Orthorhombic La2CaNi2 from first principles

La2CaNi2 was derived from La2YNi2 (Cmmm) by replacing Y by Ca.

We optimised the atoms and lattice with plane-wave r2SCAN, keeping the symmetry. For comparison we relaxed it with PBEsol.

Computing times, on virtual CPUs of a shared AMD EPYC server
Method | k-points | One run
r2SCAN | 10×10×10 | 70 s on 1 CPU
PBEsol | 10×10×10 | 58 s on 1 CPU
r2SCAN+rVV10 | 10×10×10 | 64 s on 1 CPU
PBEsol+DMFT (w2dynamics) | 10×8×8 | not given
One run is the wall time to compute the 5-atom cell from scratch, at fixed geometry with those k-points, plus any analysis of its bands, orbitals and charges, which differs between methods. DMFT's k-points and times are for primitive cells, which can have fewer atoms, and one run covers its bands and all the iterations of its loop.

The properties listed below are for a state with no moment on Ni. The plasma energy is the unscreened one, from the bands' slopes on the Fermi surface, which was sampled on a fine grid of its own, and not on the k-mesh. It is not the plasmon's energy, which is shifted by transitions between bands. Among metals that have been measured, Drude fits to optical data mostly come within 10% of such values for simple and noble metals. They are up to about 40% lower for transition metals and their compounds, and lower still for strongly correlated ones. The mean over directions is a root mean square. The resistivity is only the part that phonons cause in a perfect, ordered crystal, by the Boltzmann equation with harmonic phonons and no thermal expansion. In tests, half of 74 compounds measured 1.1 to 2 times r2SCAN's value, or 1.2 to 2.1 times PBEsol's, in part from their defects. A quarter measured more, carbides often several times as much, and a few about a third less than was computed. With a mean free path under about 3 nm a real metal's resistivity begins to saturate. That is left out, and may be why PBEsol puts titanium's and vanadium's about 25% high. Vanadium's is 60% high in r2SCAN, which makes its coupling too strong. The mean over directions is the inverse of the mean conductivity, and is near a polycrystal's value.

Property | r2SCAN | PBEsol
Formation energy (eV/atom) | −0.211 | −0.226
Volume per atom (Å³) | 26.70 | 25.41
Resistivity from phonons at 300 K (mean over directions), in μΩ cm | 60.4 | 43.3
Drude plasma energy (mean over directions), in eV | 3.74 | 3.76

It has no band gap in r2SCAN. Dynamical mean-field theory (PBEsol+DMFT in w2dynamics; U = 8.5 eV and J = 0.93 eV on Ni d; no 4f states) describes the paramagnet at 600 K. Such results depend on U and J. The paramagnet is a Fermi liquid. It has a mass enhancement of 1.1 and no large unscreened d moment.

At 0 K, r2SCAN finds no imaginary vibration in a supercell of 180 atoms.

The crystal is orthorhombic (Cmmm). Its primitive cell in JSON:
{"lattice_angstrom": [[2.0969, -8.2993, 0.0], [2.0969, 8.2993, 0.0], [0.0, 0.0, 3.8361]], "species": ["Ni", "Ni", "Ca", "La", "La"], "fractional": [[0.6995, 0.3005, 0.5], [0.3005, 0.6995, 0.5], [0.5, 0.5, 0.5], [0.8394, 0.1606, 0.0], [0.1606, 0.8394, 0.0]]}